Relaxed structures: MoAg

A uniaxial stress strained MoAg along [100]. Positive strain is tensile. Indices refer to the conventional cell of the ordered crystal (Cmmm). On the tetragonal axes of the simpler crystal in which Mo and Ag aren't told apart, [100] is of the type <001>. The atoms and the rest of the lattice relaxed, so that the only stress is the imposed one.

MoAg (Cmmm), -3% uniaxial strain along [100], relaxed in PBEsol (Quantum ESPRESSO):
{"group": "Cmmm", "cell": {"a": 3.252, "b": 4.129, "c": 4.699}, "sites": [["Ag", "2a", 0, 0, 0], ["Mo", "2c", 0, 0.5, 0.5]]}

MoAg (Cmmm), -1.5% uniaxial strain along [100], relaxed in PBEsol (Quantum ESPRESSO):
{"group": "Cmmm", "cell": {"a": 3.302, "b": 4.094, "c": 4.666}, "sites": [["Ag", "2a", 0, 0, 0], ["Mo", "2c", 0, 0.5, 0.5]]}

MoAg (Cmmm), +1.5% uniaxial strain along [100], relaxed in PBEsol (Quantum ESPRESSO):
{"group": "Cmmm", "cell": {"a": 3.403, "b": 4.027, "c": 4.605}, "sites": [["Ag", "2a", 0, 0, 0], ["Mo", "2c", 0, 0.5, 0.5]]}

MoAg (Cmmm), +3% uniaxial strain along [100], relaxed in PBEsol (Quantum ESPRESSO):
{"group": "Cmmm", "cell": {"a": 3.453, "b": 3.991, "c": 4.579}, "sites": [["Ag", "2a", 0, 0, 0], ["Mo", "2c", 0, 0.5, 0.5]]}

MoAg (Cmmm), +3% uniaxial strain along [100], other dimensions held, relaxed in PBEsol (Quantum ESPRESSO):
{"group": "Cmmm", "cell": {"a": 3.453, "b": 4.06, "c": 4.634}, "sites": [["Ag", "2a", 0, 0, 0], ["Mo", "2c", 0, 0.5, 0.5]]}
